Monoclinic Zr4N5 from first principles

The starting structure is a calculated one from the Open Quantum Materials Database.

We optimised the atoms and lattice with plane-wave r2SCAN in our DFT code, keeping the symmetry. For comparison we relaxed it with PBEsol (our DFT code) and the machine-learned potential PET-MAD-S 1.6.

Computing times, on virtual CPUs of a shared AMD EPYC server
Method | k-points | One run
r2SCAN (our DFT code) | 10×10×10 | 2.2 min on 1 CPU
r2SCAN (VASP) | 10×10×10 | not given
PBEsol (our DFT code) | 10×10×10 | 93 s on 1 CPU
rMS-RPBEl (VASP) | 10×10×10 | not given
r2SCAN+rVV10 (our DFT code) | 10×10×10 | 84 s on 2 CPUs
HSE06 (our DFT code) | 10×10×10 | 46 s on 16 CPUs
HSEsol (our DFT code) | 10×10×10 | 47 s on 16 CPUs
PET-MAD-S 1.6 | n/a | under 1 s on 1 CPU
One run is the wall time to compute the 9-atom cell from scratch, at fixed geometry with those k-points, plus any analysis of its bands, orbitals and charges, which differs between methods.

The density of states is a broadened average over interpolated bands, and can be 20% or more from the value at the Fermi level itself.

Monoclinic, C2/m (No. 12), with a = 10.783 Å, b = 3.224 Å, c = 8.120 Å, β = 122.6°
N 2a (0, 0, 0), 4i (0.8023, 0, 0.189), 4i (0.3755, 0, 0.623)
Zr 4i (0.2331, 0, 0.318), 4i (0.4152, 0, 0.116)

Property | r2SCAN | PBEsol | PET-MAD-S 1.6
Formation energy (eV/atom) | −1.851 | −1.747 | −1.897
Volume per atom (Å³) | 13.21 | 12.95 | 13.27
Bulk modulus (GPa) | n/a | 220 | 206
Density of states at E_F (states/eV per atom) | 0.21 | 0.20 | n/a
Shear modulus (GPa) | n/a | 124 | 119
Debye temperature from elasticity (K) | n/a | 631 | 619
Highest phonon at Γ (cm⁻¹) | n/a | 711 | 678

It has no band gap in r2SCAN, and the states at the Fermi level are mainly Zr d. It has none in HSE06 or HSEsol either.

At 0 K, PBEsol finds no imaginary vibration at the zone centre.